Crystal record: Nb2WV3C3 (R3)

Nb2WV3C3 was built from NbVC (P3m1; itself made from Nb2C by substitution) by replacing 33.3% of the Nb by W in an ordered pattern.

VASP relaxed the cell in r2SCAN, with PBE PAW potentials (C, V_sv, Nb_sv, W_sv), a 520 eV cutoff, Gaussian smearing of 0.1 eV. A copy was also relaxed with PBEsol (Quantum ESPRESSO) and the machine-learned potential PET-OMat-S.

Computing times, on virtual CPUs of a shared Intel Xeon server
Method | k-points | One run
r2SCAN (VASP) | 7×7×7 | not given
r2SCAN (GPAW) | 7×7×7 | 3.5 min on 8 CPUs
PBEsol (Quantum ESPRESSO) | 7×7×7 | not given
TPSS (VASP) | 7×7×7 | not given
PET-OMat-S | n/a | under 1 s on 1 CPU
One run is the wall time to compute the 9-atom cell from scratch, at fixed geometry with those k-points, plus any analysis of its bands, orbitals and charges, which differs between methods.

The formation energy's elemental references include diamond-cubic C. The density of states is a broadened average over interpolated bands, and can be 20% or more from the value at the Fermi level itself. A review of the runs doubts the density of states, as the average over energy may be far from the value at the Fermi level itself, and can even change the other way.

The crystal is trigonal (R3). Its primitive cell in fractional coordinates:
a, b, c = 5.199, 5.199, 5.566 Å; α, β, γ = 117.84°, 117.84°, 60°
C 0.3269 0.3316 0.9844
C 0.6592 0.6602 0.9844
C 0.9983 0.9926 0.9844
V 0.2561 0.9207 0.7559
V 0.5874 0.2457 0.7559
V 0.9124 0.5895 0.7559
W 0.4166 0.7499 0.2497
Nb 0.7549 0.0882 0.2646
Nb 0.0883 0.4216 0.2649

Method | Formation energy (eV/atom) | Volume per atom (Å³) | Bulk modulus (GPa) | Density of states within 0.4 eV of E_F (states/eV per atom)
r2SCAN | −0.501 | 12.19 | n/a | 0.47
PBEsol | −0.465 | 11.97 | n/a | 0.51
PET-OMat-S | −0.419 | 12.31 | 224 | n/a

It has no band gap in r2SCAN, and the states at the Fermi level are mainly V d and Nb d.

At 0 K, PET-OMat-S finds no imaginary vibration in a supercell of 72 atoms. Its r2SCAN energy of mixing from NbVC and WVC in the P3m1 structure is −11 meV/atom.